Relaxed structures: HgZnSiSe2S2

Biaxial strain was applied to HgZnSiSe2S2 in the (110) plane. Positive strain is tensile. Indices refer to the conventional cell of the ordered crystal (P-4). The atoms and the rest of the lattice relaxed, so that the only stress is the imposed one.

HgZnSiSe2S2 (P-4), relaxed in PBEsol (GPAW):
{"group": "P-4", "cell": {"a": 5.303, "c": 11.328}, "sites": [["Hg", "1b", 0, 0, 0.5], ["Hg", "1c", 0.5, 0.5, 0], ["S", "4h", 0.2011, 0.7604, 0.873], ["Se", "4h", 0.2731, 0.2986, 0.6351], ["Si", "2g", 0, 0.5, 0.7605], ["Zn", "2g", 0, 0.5, 0.2385]]}

HgZnSiSe2S2 (P-4), -3% biaxial strain in the (110) plane, relaxed in PBEsol (GPAW):
{"group": "P2", "cell": {"a": 5.211, "b": 10.989, "c": 5.323, "beta": 92.65}, "sites": [["Hg", "1b", 0, 0.2545, 0.5], ["Hg", "1c", 0.5, 0.7579, 0], ["S", "2e", 0.2683, 0.3714, 0.2003], ["S", "2e", 0.3084, 0.1239, 0.7632], ["Se", "2e", 0.1963, 0.6153, 0.7276], ["Se", "2e", 0.2169, 0.8805, 0.3004], ["Si", "1a", 0, 0.4889, 0], ["Si", "1d", 0.5, 0.0105, 0.5], ["Zn", "1a", 0, 0.0157, 0], ["Zn", "1d", 0.5, 0.4902, 0.5]]}

HgZnSiSe2S2 (P-4), -1.5% biaxial strain in the (110) plane, relaxed in PBEsol (GPAW):
{"group": "P2", "cell": {"a": 5.257, "b": 11.159, "c": 5.311, "beta": 91.31}, "sites": [["Hg", "1b", 0, 0.2521, 0.5], ["Hg", "1c", 0.5, 0.7536, 0], ["S", "2e", 0.2645, 0.3742, 0.2005], ["S", "2e", 0.3039, 0.1236, 0.762], ["Se", "2e", 0.1987, 0.6151, 0.7269], ["Se", "2e", 0.222, 0.8829, 0.2996], ["Si", "1a", 0, 0.4893, 0], ["Si", "1d", 0.5, 0.0105, 0.5], ["Zn", "1a", 0, 0.0136, 0], ["Zn", "1d", 0.5, 0.4892, 0.5]]}

HgZnSiSe2S2 (P-4), +1.5% biaxial strain in the (110) plane, relaxed in PBEsol (GPAW):
{"group": "P2", "cell": {"a": 5.301, "b": 11.498, "c": 5.349, "beta": 91.24}, "sites": [["Hg", "1b", 0, 0.7473, 0.5], ["Hg", "1c", 0.5, 0.2485, 0], ["S", "2e", 0.2018, 0.3796, 0.7437], ["S", "2e", 0.2418, 0.1221, 0.2937], ["Se", "2e", 0.2723, 0.6144, 0.2046], ["Se", "2e", 0.2975, 0.8872, 0.7684], ["Si", "1a", 0, 0.4897, 0], ["Si", "1d", 0.5, 0.0103, 0.5], ["Zn", "1a", 0, 0.0097, 0], ["Zn", "1d", 0.5, 0.488, 0.5]]}

HgZnSiSe2S2 (P-4), +3% biaxial strain in the (110) plane, relaxed in PBEsol (GPAW):
{"group": "P2", "cell": {"a": 5.307, "b": 11.668, "c": 5.393, "beta": 92.43}, "sites": [["Hg", "1b", 0, 0.7452, 0.5], ["Hg", "1c", 0.5, 0.2473, 0], ["S", "2e", 0.2027, 0.382, 0.7478], ["S", "2e", 0.2445, 0.1211, 0.2886], ["Se", "2e", 0.2708, 0.6138, 0.208], ["Se", "2e", 0.2964, 0.8891, 0.764], ["Si", "1a", 0, 0.4897, 0], ["Si", "1d", 0.5, 0.01, 0.5], ["Zn", "1a", 0, 0.0079, 0], ["Zn", "1d", 0.5, 0.4877, 0.5]]}

HgZnSiSe2S2 (P-4), +3% biaxial strain in the (110) plane, other dimensions held, relaxed in PBEsol (GPAW):
{"group": "P2", "cell": {"a": 5.383, "b": 11.668, "c": 5.383, "beta": 91.69}, "sites": [["Hg", "1b", 0, 0.7516, 0.5], ["Hg", "1c", 0.5, 0.2531, 0], ["S", "2e", 0.2518, 0.6181, 0.7946], ["S", "2e", 0.2891, 0.88, 0.2475], ["Se", "2e", 0.2076, 0.3871, 0.2674], ["Se", "2e", 0.2355, 0.111, 0.7056], ["Si", "1a", 0, 0.5106, 0], ["Si", "1d", 0.5, 0.9902, 0.5], ["Zn", "1a", 0, 0.9913, 0], ["Zn", "1d", 0.5, 0.5109, 0.5]]}
